Crystal record: SbVS4 (P-6m2)

The starting structure is that of MoS2 (P6_3/mmc), with Mo replaced by equal parts of Sb and V in one ordered arrangement.

The geometry is from PBE+D3(BJ) (GPAW, 550 eV cutoff) under symmetry constraints. Single-point runs followed with r2SCAN+rVV10 (VASP) and LDA (VASP).

Computing times, on virtual CPUs of a shared server
Method | k-points | One run
PBE+D3(BJ) (GPAW) | 13×13×3 | 3.5 min on 4 CPUs
LDA (VASP) | 13×13×3 | not given
r2SCAN+rVV10 (VASP) | 13×13×3 | not given
One run is the wall time to compute the 6-atom cell from scratch, at fixed geometry with those k-points, plus any analysis of its bands, orbitals and charges, which differs between methods.

The density of states is a broadened average over interpolated bands, and can be 20% or more from the value at the Fermi level itself. The formation energy's elemental references include the S8 molecule. Bulk SbVS4 was computed with parallel spins. At its relaxed geometry under PBE+D3(BJ), the lower of two antiparallel starts ends within 15 meV per magnetic atom, so the true order is left open.

The crystal is hexagonal (P-6m2). Its primitive cell in POSCAR format:
SbVS4
1.0
3.3465 0 0
-1.6733 2.8982 0
0 0 11.8981
S V Sb
4 1 1
Direct
0.6667 0.3333 0.3795
0.3333 0.6667 0.1471
0.6667 0.3333 0.6205
0.3333 0.6667 0.8529
0.3333 0.6667 0.5
0.6667 0.3333 0

Formation energy (eV/atom): PBE+D3(BJ) gives −0.415
Spin moment per atom (μB): PBE+D3(BJ) gives 0.13, r2SCAN+rVV10 gives 0.17, LDA gives 0.08
Volume per atom (Å³): PBE+D3(BJ) gives 19.23
Density of states at E_F (states/eV per atom): PBE+D3(BJ) gives 0.52, r2SCAN+rVV10 gives 0.31, LDA gives 0.70

It has no band gap in PBE+D3(BJ), and the states at the Fermi level are mainly V d and S p.